Relaxed structures: WMo3Se4Te4

One point defect at a time was put into WMo3Se4Te4: Se vacancy (next to 1 Mo and 2 W); W-on-Mo antisite (next to 3 Se and 3 Te); F interstitial. The perfect cell has 24 atoms. Its lattice was held, and the atoms relaxed.

A neutral Se vacancy (next to 1 Mo and 2 W) in WMo3Se4Te4 (Imm2), 24-atom cell, relaxed in rVV10:
23
Lattice="3.4741 0 -5.9996 3.4741 0 5.9996 -1.737 -13.8355 -2.9998" pbc="T T T"
W 1.658 -13.832 -6.94
Mo 1.736 -6.937 -5.168
Te 1.732 -11.97 -4.838
Se 3.474 -8.547 -4.161
Te 3.476 -5.029 -4.177
Mo 0 -13.819 -3.791
Mo 3.474 -13.806 -3.641
Mo 0 -6.929 -2.166
Mo 3.475 -6.92 -2.168
Se 0 -12.172 -1.83
Te 3.512 -1.801 -1.839
Te 1.744 -8.836 -1.181
Te 5.204 -8.835 -1.18
Se 1.736 -5.308 -1.161
Se 5.212 -5.309 -1.159
W 1.816 -13.832 -0.94
Mo 1.739 -6.938 0.83
Te 1.742 -11.97 1.161
Se 5.211 -1.729 1.19
Se 1.737 -1.627 1.208
Se 3.474 -8.553 1.84
Te 3.473 -5.032 1.828
Te 3.436 -1.801 4.16

A neutral W-on-Mo antisite (next to 3 Se and 3 Te) in WMo3Se4Te4 (Imm2), 24-atom cell, relaxed in rVV10:
24
Lattice="3.4741 0 -5.9996 3.4741 0 5.9996 -1.737 -13.8355 -2.9998" pbc="T T T"
Mo 1.737 -6.923 -5.133
Te 1.737 -11.978 -4.874
Se 3.477 -8.54 -4.121
Te 3.471 -5.018 -4.136
W 3.474 0 -3.924
Mo -0.006 -6.911 -2.125
Mo 3.479 -6.911 -2.125
Se 0 -12.167 -1.866
Se 3.474 -12.167 -1.866
Te 3.474 -1.858 -1.873
Te 1.737 -8.818 -1.144
Te 5.211 -8.82 -1.138
Se 1.737 -5.295 -1.116
Se 5.211 -5.291 -1.119
Mo 1.737 0 -0.825
Mo 5.211 0 -0.825
W 1.737 -6.926 0.872
Te 1.737 -11.977 1.126
Se 1.737 -1.67 1.134
Se 5.211 -1.669 1.134
Se 3.471 -8.54 1.879
Te 3.477 -5.018 1.864
W 3.474 0 2.076
Te 3.474 -1.858 4.126

A neutral F interstitial in WMo3Se4Te4 (Imm2), 24-atom cell, spin-polarized, relaxed in rVV10:
25
Lattice="3.4741 0 -5.9996 3.4741 0 5.9996 -1.737 -13.8355 -2.9998" pbc="T T T"
W 1.731 -13.83 -6.97
Mo 1.742 -6.923 -5.451
Te 1.746 -11.999 -4.896
Se 3.316 -8.498 -4.062
Te 3.372 -5.054 -4.097
F 1.024 -6.124 -2.734
Mo -0.519 -7.161 -1.982
Mo 3.701 -6.894 -2
Se -0.001 -12.169 -1.911
Se 3.458 -12.187 -1.925
Te 3.476 -1.852 -1.931
Se 5.352 -5.048 -1.229
Te 5.012 -9.194 -1.08
Te 1.623 -8.751 -1.12
Mo 1.734 -0.006 -0.868
Mo 5.227 -0.022 -0.878
Se 2.08 -5.059 -0.781
Mo 1.644 -6.96 0.967
Te 1.739 -11.975 1.078
Se 1.723 -1.667 1.093
Se 5.214 -1.674 1.088
Te 3.397 -4.858 1.42
Se 3.409 -8.573 1.861
W 3.468 -0.008 2.031
Te 3.495 -1.868 4.068
